Relaxed structures: YSc2InN4

In YSc2InN4, every In atom was replaced by Al or Ga. Each began in the structure of YSc2InN4, and the atoms and the lattice relaxed within its symmetry.

YSc2InN4 (P4/mmm), relaxed in PBE (Quantum ESPRESSO):
{"group": "P4/mmm", "cell": {"a": 3.316, "c": 9.29}, "sites": [["In", "1a", 0, 0, 0], ["N", "1c", 0.5, 0.5, 0], ["N", "1d", 0.5, 0.5, 0.5], ["N", "2g", 0, 0, 0.2465], ["Sc", "2h", 0.5, 0.5, 0.2424], ["Y", "1b", 0, 0, 0.5]]}

YSc2GaN4 (P4/mmm), held on the lattice of YSc2InN4, relaxed in PBE (Quantum ESPRESSO):
{"group": "P4/mmm", "cell": {"a": 3.316, "c": 9.29}, "sites": [["Ga", "1a", 0, 0, 0], ["N", "1c", 0.5, 0.5, 0], ["N", "1d", 0.5, 0.5, 0.5], ["N", "2g", 0, 0, 0.2299], ["Sc", "2h", 0.5, 0.5, 0.2287], ["Y", "1b", 0, 0, 0.5]]}
